Relaxed structures: Na2H4BO4Cl

In Na2H4BO4Cl, a fraction x of the B atoms was replaced by In. Every composition used one cell of 24 atoms with 2 of these sites, and the atoms and the lattice relaxed.

Na2H4BO4Cl (P4/nmm), relaxed in HSE06 (VASP):
{"group": "P4/nmm", "origin": 2, "cell": {"a": 7.279, "c": 4.818}, "sites": [["B", "2a", 0.25, 0.75, 0], ["Cl", "2c", 0.25, 0.25, 0.7442], ["H", "8i", 0.0179, 0.25, 0.0638], ["Na", "4e", 0, 0, 0.5], ["O", "8i", 0.088, 0.75, 0.8146]]}

Na2H4BO4Cl (P4/nmm), relaxed in r2SCAN (VASP):
{"group": "P4/nmm", "origin": 2, "cell": {"a": 7.198, "c": 4.781}, "sites": [["B", "2a", 0.25, 0.75, 0], ["Cl", "2c", 0.25, 0.25, 0.7392], ["H", "8i", 0.0214, 0.25, 0.0654], ["Na", "4e", 0, 0, 0.5], ["O", "8i", 0.0861, 0.75, 0.8118]]}

Na2H4BO4Cl (P4/nmm), relaxed in mBEEF (VASP):
{"group": "P4/nmm", "origin": 2, "cell": {"a": 7.174, "c": 4.827}, "sites": [["B", "2a", 0.25, 0.75, 0], ["Cl", "2c", 0.25, 0.25, 0.7363], ["H", "8i", 0.021, 0.25, 0.066], ["Na", "4e", 0, 0, 0.5], ["O", "8i", 0.0861, 0.75, 0.8141]]}

Na4H8InBO8Cl2 (P-4m2), relaxed in PBEsol (VASP):
{"group": "P-4m2", "cell": {"a": 7.495, "c": 4.959}, "sites": [["B", "1a", 0, 0, 0], ["Cl", "2g", 0, 0.5, 0.7841], ["H", "4j", 0, 0.2628, 0.0655], ["H", "4k", 0.1807, 0.5, 0.1229], ["In", "1b", 0.5, 0.5, 0], ["Na", "4i", 0.235, 0.235, 0.5], ["O", "4j", 0, 0.1568, 0.1832], ["O", "4k", 0.2815, 0.5, 0.2514]]}

Na4H8InBO8Cl2 (P-4m2), relaxed in r2SCAN (VASP):
{"group": "P-4m2", "cell": {"a": 7.44, "c": 4.995}, "sites": [["B", "1a", 0, 0, 0], ["Cl", "2g", 0, 0.5, 0.7696], ["H", "4j", 0, 0.2632, 0.0685], ["H", "4k", 0.1796, 0.5, 0.1312], ["In", "1b", 0.5, 0.5, 0], ["Na", "4i", 0.2345, 0.2345, 0.5], ["O", "4j", 0, 0.1573, 0.1824], ["O", "4k", 0.2818, 0.5, 0.2526]]}

Na4H8InBO8Cl2 (P-4m2), relaxed in mBEEF (VASP):
{"group": "P-4m2", "cell": {"a": 7.482, "c": 4.971}, "sites": [["B", "1a", 0, 0, 0], ["Cl", "2g", 0, 0.5, 0.7694], ["H", "4j", 0, 0.2607, 0.069], ["H", "4k", 0.1819, 0.5, 0.1304], ["In", "1b", 0.5, 0.5, 0], ["Na", "4i", 0.2378, 0.2378, 0.5], ["O", "4j", 0, 0.1564, 0.1824], ["O", "4k", 0.2826, 0.5, 0.2514]]}

Na2H4InO4Cl (P4/nmm), relaxed in HSE06 (VASP):
{"group": "P4/nmm", "origin": 2, "cell": {"a": 7.878, "c": 5.203}, "sites": [["Cl", "2c", 0.25, 0.25, 0.805], ["H", "8i", 0.0527, 0.25, 0.1349], ["In", "2a", 0.25, 0.75, 0], ["Na", "4e", 0, 0, 0.5], ["O", "8i", 0.0464, 0.75, 0.7545]]}

Na2H4InO4Cl (P4/nmm), relaxed in r2SCAN (VASP):
{"group": "P4/nmm", "origin": 2, "cell": {"a": 7.768, "c": 5.19}, "sites": [["Cl", "2c", 0.25, 0.25, 0.7981], ["H", "8i", 0.0559, 0.25, 0.137], ["In", "2a", 0.25, 0.75, 0], ["Na", "4e", 0, 0, 0.5], ["O", "8i", 0.0443, 0.75, 0.7506]]}

Na2H4InO4Cl (P4/nmm), relaxed in mBEEF (VASP):
{"group": "P4/nmm", "origin": 2, "cell": {"a": 7.781, "c": 5.234}, "sites": [["Cl", "2c", 0.25, 0.25, 0.7985], ["H", "8i", 0.0542, 0.25, 0.1388], ["In", "2a", 0.25, 0.75, 0], ["Na", "4e", 0, 0, 0.5], ["O", "8i", 0.0453, 0.75, 0.7515]]}
